Computed properties of V2Rh3Ir3 (P-6m2)

V2Rh3Ir3 was built from V2Ru3Ir3 (P-6m2) by replacing Ru by Rh.

Method
The DFT code relaxed the cell in r2SCAN, with the DFT code's soft PAW datasets, plane waves to 500 eV, Gaussian smearing of 0.1 eV. A copy was also relaxed with PBEsol.

Computing times, on virtual CPUs of a shared AMD EPYC server
Method | k-points | One run
r2SCAN | 8×8×9 | 63 s on 1 CPU
PBEsol | 8×8×9 | 40 s on 1 CPU
r2SCAN+SOC | 8×8×9 | 2.1 min on 1 CPU
HSE06 | 7×7×7 | 62 s on 6 CPUs
HSE12s | 7×7×7 | 68 s on 6 CPUs
One run is the wall time to compute the 8-atom cell from scratch, at fixed geometry with those k-points, plus any analysis of its bands, orbitals and charges, which differs between methods.

The resistivity is only the part that phonons cause in a perfect, ordered crystal, by the Boltzmann equation with harmonic phonons and no thermal expansion. In tests, half of 74 compounds measured 1.1 to 2 times r2SCAN's value, or 1.2 to 2.1 times PBEsol's, in part from their defects. A quarter measured more, carbides often several times as much, and a few about a third less than was computed. Spin-orbit coupling is left out, and can matter with Ir: in tests with Ta, W, Re, Ir and Pt, leaving it out put the resistivity 4 to 36% low. The mean over directions is the inverse of the mean conductivity, and is near a polycrystal's value.

Structure
The crystal is hexagonal (P-6m2). Its primitive cell in extended XYZ format, in Å:
8
Lattice="5.3996 0 0 -2.6998 4.6762 0 0 0 4.3077" pbc="T T T"
V 0 0 0
V 0 3.117 2.154
Rh 1.341 2.343 0
Rh -1.341 2.343 0
Rh 0 4.666 0
Ir 4.051 0.779 2.154
Ir 1.349 0.779 2.154
Ir 2.7 3.119 2.154

Properties
Property | r2SCAN | PBEsol
Formation energy (eV/atom) | −0.495 | −0.469
Volume per atom (Å³) | 13.60 | 13.41
Resistivity from phonons at 300 K (mean over directions), in μΩ cm | 12.2 | 11.3
Bulk modulus (GPa) | n/a | 322

It has no band gap in r2SCAN, and the states at the Fermi level are mainly Rh d, Ir d and V d. It has none in HSE06 or HSE12s either.

Stability
At 0 K, r2SCAN finds no imaginary vibration in a supercell of 96 atoms.